Crystal record: SrLi2Pd (Cmcm)

SrLi2Pd was built from SrMg2Pd (Cmcm) by replacing Mg by Li.

Method
We optimised the atoms and lattice with plane-wave r2SCAN in our DFT code, keeping the symmetry. For comparison we relaxed it with the hybrid HSE06 (our DFT code), PBEsol (our DFT code) and the machine-learned potential MACE-MPA-0.

Computing times, on virtual CPUs of a shared AMD EPYC server
Method | k-points | One run
r2SCAN (our DFT code) | 9×9×5 | 70 s on 1 CPU
r2SCAN (VASP) | 9×9×5 | not given
PBEsol (our DFT code) | 9×9×5 | 38 s on 1 CPU
MS-B86bl (VASP) | 9×9×5 | not given
r2SCAN (our DFT code, second run) | 9×9×5 | 49 s on 1 CPU
HSE06 (our DFT code) | 7×7×4 | 57 s on 4 CPUs
MACE-MPA-0 | n/a | under 1 s on 1 CPU
One run is the wall time to compute the 8-atom cell from scratch, at fixed geometry with those k-points, plus any analysis of its bands, orbitals and charges, which differs between methods.

HSE06 tends to make a metal's bands too wide and its moments too large, so a GGA is often nearer to measurement. The density of states is a broadened average over interpolated bands, and can be 20% or more from the value at the Fermi level itself.

Structure
data_SrLi2Pd
_symmetry_space_group_name_H-M 'Cmcm'
_symmetry_Int_Tables_number 63
_cell_length_a 4.28
_cell_length_b 10.955
_cell_length_c 8.047
_cell_angle_alpha 90
_cell_angle_beta 90
_cell_angle_gamma 90
loop_
_atom_site_label
_atom_site_fract_x
_atom_site_fract_y
_atom_site_fract_z
Li1 0 0.6771 0.0634
Sr1 0 0.0552 0.75
Pd1 0 0.2302 0.25

Properties
Property | r2SCAN | HSE06 | PBEsol | MACE-MPA-0
Formation energy (eV/atom) | −0.317 | −0.381 | −0.289 | −0.338
Volume per atom (Å³) | 23.58 | 24.03 | 22.75 | 24.17
Bulk modulus (GPa) | n/a | 26 | 28 | 26
Density of states at E_F (states/eV per atom) | 0.35 | 0.33 | 0.39 | n/a
Shear modulus (GPa) | n/a | 14 | 14 | 15
Debye temperature from elasticity (K) | n/a | 223 | 222 | 232
Highest phonon at Γ (cm⁻¹) | n/a | 354 | 357 | 334

It has no band gap in r2SCAN. It has none in HSE06 either.

Stability
At 0 K, PBEsol finds no imaginary vibration at the zone centre.